Relaxed structures: TiW2AlC2

In TiW2AlC2, one Al atom in 8 was replaced by Si or Ga. All runs used one cell of 48 atoms, in which the atoms and the lattice relaxed.

Si substituting for Al in TiW2AlC2 (P63/mmc), 1 in 8, relaxed in r2SCAN (VASP):
{"group": "P-6m2", "cell": {"a": 5.975, "c": 18.711}, "sites": [["Al", "1b", 0, 0, 0.5], ["Al", "3j", 0.503, 0.0061, 0], ["Al", "3k", 0.5001, 0.0002, 0.5], ["C", "2h", "1/3", "2/3", 0.1786], ["C", "2i", "2/3", "1/3", 0.317], ["C", "6n", 0.1669, 0.3338, 0.3171], ["C", "6n", 0.3325, 0.1662, 0.1803], ["Si", "1a", 0, 0, 0], ["Ti", "2g", 0, 0, 0.2488], ["Ti", "6n", 0.0007, 0.5003, 0.2485], ["W", "2h", "1/3", "2/3", 0.3833], ["W", "2i", "2/3", "1/3", 0.1156], ["W", "6n", 0.1636, 0.3271, 0.1132], ["W", "6n", 0.3334, 0.1667, 0.3831]]}

Si substituting for Al in TiW2AlC2 (P63/mmc), 1 in 8, relaxed in PBEsol (GPAW):
{"group": "P-6m2", "cell": {"a": 5.948, "c": 18.63}, "sites": [["Al", "1b", 0, 0, 0.5], ["Al", "3j", 0.5029, 0.0057, 0], ["Al", "3k", 0.5001, 0.0002, 0.5], ["C", "2h", "1/3", "2/3", 0.1789], ["C", "2i", "2/3", "1/3", 0.3169], ["C", "6n", 0.1669, 0.3337, 0.317], ["C", "6n", 0.3324, 0.1662, 0.1805], ["Si", "1a", 0, 0, 0], ["Ti", "2g", 0, 0, 0.2489], ["Ti", "6n", 0.0005, 0.5003, 0.2486], ["W", "2h", "1/3", "2/3", 0.3828], ["W", "2i", "2/3", "1/3", 0.1161], ["W", "6n", 0.1639, 0.3278, 0.1137], ["W", "6n", 0.3334, 0.1667, 0.3826]]}

Ga substituting for Al in TiW2AlC2 (P63/mmc), 1 in 8, relaxed in r2SCAN (VASP):
{"group": "P-6m2", "cell": {"a": 5.966, "c": 18.835}, "sites": [["Al", "1b", 0, 0, 0.5], ["Al", "3j", 0.5007, 0.0014, 0], ["Al", "3k", 0.5, 0, 0.5], ["C", "2h", "1/3", "2/3", 0.1814], ["C", "2i", "2/3", "1/3", 0.318], ["C", "6n", 0.1667, 0.3334, 0.318], ["C", "6n", 0.3331, 0.1665, 0.1817], ["Ga", "1a", 0, 0, 0], ["Ti", "2g", 0, 0, 0.25], ["Ti", "6n", 0.0002, 0.5001, 0.2497], ["W", "2h", "1/3", "2/3", 0.3839], ["W", "2i", "2/3", "1/3", 0.1159], ["W", "6n", 0.1662, 0.3325, 0.1158], ["W", "6n", 0.3334, 0.1667, 0.3838]]}

Ga substituting for Al in TiW2AlC2 (P63/mmc), 1 in 8, relaxed in PBEsol (GPAW):
{"group": "P-6m2", "cell": {"a": 5.939, "c": 18.753}, "sites": [["Al", "1b", 0, 0, 0.5], ["Al", "3j", 0.5008, 0.0015, 0], ["Al", "3k", 0.5, 0, 0.5], ["C", "2h", "1/3", "2/3", 0.1816], ["C", "2i", "2/3", "1/3", 0.3178], ["C", "6n", 0.1667, 0.3334, 0.3178], ["C", "6n", 0.3331, 0.1665, 0.1819], ["Ga", "1a", 0, 0, 0], ["Ti", "2g", 0, 0, 0.25], ["Ti", "6n", 0.0002, 0.5001, 0.2497], ["W", "2h", "1/3", "2/3", 0.3834], ["W", "2i", "2/3", "1/3", 0.1164], ["W", "6n", 0.1663, 0.3326, 0.1163], ["W", "6n", 0.3334, 0.1667, 0.3833]]}
